Relaxed structures: PbTiO3

In PbTiO3, one Pb atom in 8 was replaced by Al or Sb. All runs used one cell of 40 atoms, in which the atoms and the lattice relaxed.

PbTiO3 (P-1), relaxed in PBE (VASP):
{"group": "P-1", "cell": {"a": 3.798, "b": 9.165, "c": 9.166, "alpha": 87.54, "beta": 78.04, "gamma": 78.04}, "sites": [["O", "2i", 0.0459, 0.1943, 0.7139], ["O", "2i", 0.1039, 0.3673, 0.4249], ["O", "2i", 0.1642, 0.5465, 0.1251], ["O", "2i", 0.2402, 0.7139, 0.8057], ["O", "2i", 0.2894, 0.8748, 0.5465], ["O", "2i", 0.4712, 0.4249, 0.6327], ["Pb", "2i", 0.3309, 0.3174, 0.0205], ["Pb", "2i", 0.3516, 0.9795, 0.3174], ["Ti", "2i", 0.0329, 0.6106, 0.3235], ["Ti", "2i", 0.3565, 0.6765, 0.6105]]}

Al substituting for Pb in PbTiO3 (P-1), 1 in 8, spin-polarized, relaxed in PBE (VASP):
40
Lattice="-0.0087 0.0067 -7.5208 -6.3255 6.0834 1.8674 6.4908 6.2435 1.8821" pbc="T T T"
O 0.424 4.869 -5.657
Pb -1.807 1.986 -5.592
O -2.581 4.07 -5.561
Ti -1.712 5.727 -5.607
O -2.032 9.089 -4.188
Pb 4.159 4.538 -4.056
O -0.435 2.888 -3.77
O 2.218 3.491 -3.791
Ti 0.52 4.42 -3.764
O -1.088 5.927 -3.76
O 1.833 6.259 -3.762
Pb -4.321 7.902 -3.763
Ti -0.469 8.117 -3.812
O 0.725 9.44 -3.765
O -2.566 4.112 -1.955
O -3.225 6.751 -2.002
Pb -1.824 1.941 -1.898
O 0.447 4.958 -1.882
Ti -1.717 5.783 -1.913
O -0.534 7.726 -1.89
O 2.878 8.12 -1.867
Pb 2.095 10.27 -1.861
Ti 2.075 6.431 -1.799
O 3.501 5.43 -1.353
O 1.292 6.622 -0.055
O -0.639 2.903 0.007
O 1.983 3.478 -0.027
Al 3.643 4.117 -0.009
Ti 0.31 4.412 -0.011
O -1.295 5.873 0.007
Pb -4.061 7.922 0.004
Ti -0.347 8.082 0.04
O 0.727 9.494 0.032
O -1.986 8.969 0.51
O 3.377 5.439 1.371
Ti 1.918 6.556 1.812
O -0.087 7.462 1.929
O 2.87 8.146 1.861
Pb 2.087 10.274 1.897
O -3.216 6.67 1.996

Sb substituting for Pb in PbTiO3 (P-1), 1 in 8, spin-polarized, relaxed in PBE (VASP):
40
Lattice="0.0038 -0.0025 -7.6363 -6.279 6.2882 1.9145 6.3265 6.3377 1.908" pbc="T T T"
Pb -1.829 2.125 -5.709
O -2.634 4.227 -5.708
O 0.359 4.997 -5.726
Ti -1.752 5.883 -5.716
O -0.555 3.013 -3.831
O 2.099 3.651 -3.815
Pb 4.196 4.398 -3.769
Ti 0.436 4.518 -3.817
O -1.246 5.987 -3.817
O 1.469 6.575 -3.817
Ti -0.399 8.138 -3.818
Pb -4.138 8.153 -3.794
O -2.034 9.02 -3.757
O 0.651 9.588 -3.806
Pb -1.837 2.11 -1.923
O -2.629 4.222 -1.931
O 0.351 4.984 -1.907
Ti -1.757 5.868 -1.919
Ti 1.76 6.769 -1.892
O -3.241 6.885 -1.918
O -0.251 7.616 -1.923
O 2.703 8.366 -1.9
Pb 1.929 10.512 -1.918
O 3.291 5.683 -1.613
O -2.031 8.982 -0.071
O -0.538 3.012 0.017
O 2.129 3.676 0.006
Ti 0.344 4.553 0.002
Sb 3.912 4.569 0.013
O -1.287 5.928 0
O 1.268 6.692 0.001
Pb -4.123 8.134 -0.018
Ti -0.344 8.133 0.002
O 0.63 9.623 -0.017
O 3.297 5.7 1.613
Ti 1.766 6.766 1.893
O -3.218 6.918 1.922
O -0.275 7.63 1.921
O 2.682 8.375 1.901
Pb 1.873 10.493 1.919
